Relaxed structures: PdAs2

The amount of S in PdAs2 was varied, by putting it in place of one As atom in cells of 24 and 12 atoms. In each cell the atoms and the lattice relaxed.

S substituting for As in PdAs2 (Pa-3), 6.25% S, relaxed in PBE (GPAW):
{"group": "R3", "cell": {"a": 8.586, "c": 21.008}, "sites": [["As", "3a", 0, 0, 0.1907], ["As", "3a", 0, 0, 0.3086], ["As", "3a", 0, 0, 0.6949], ["As", "9b", 0.0106, 0.7562, 0.5643], ["As", "9b", 0.0114, 0.7568, 0.0631], ["As", "9b", 0.088, 0.4104, 0.6027], ["As", "9b", 0.0901, 0.4117, 0.103], ["Pd", "3a", 0, 0, 0.5001], ["Pd", "3a", 0, 0, 0.9995], ["Pd", "9b", 0.0007, 0.501, 0.4993], ["Pd", "9b", 0.1669, 0.3342, 0.3341], ["S", "3a", 0, 0, 0.807]]}

S substituting for As in PdAs2 (Pa-3), 12.5% S, relaxed in PBE (GPAW):
{"group": "R3", "cell": {"a": 8.594, "c": 10.457}, "sites": [["As", "3a", 0, 0, 0.6125], ["As", "9b", 0.0116, 0.254, 0.8729], ["As", "9b", 0.0892, 0.6788, 0.7941], ["Pd", "3a", 0, 0, 0.0007], ["Pd", "9b", 0.1664, 0.3335, 0.3331], ["S", "3a", 0, 0, 0.3865]]}
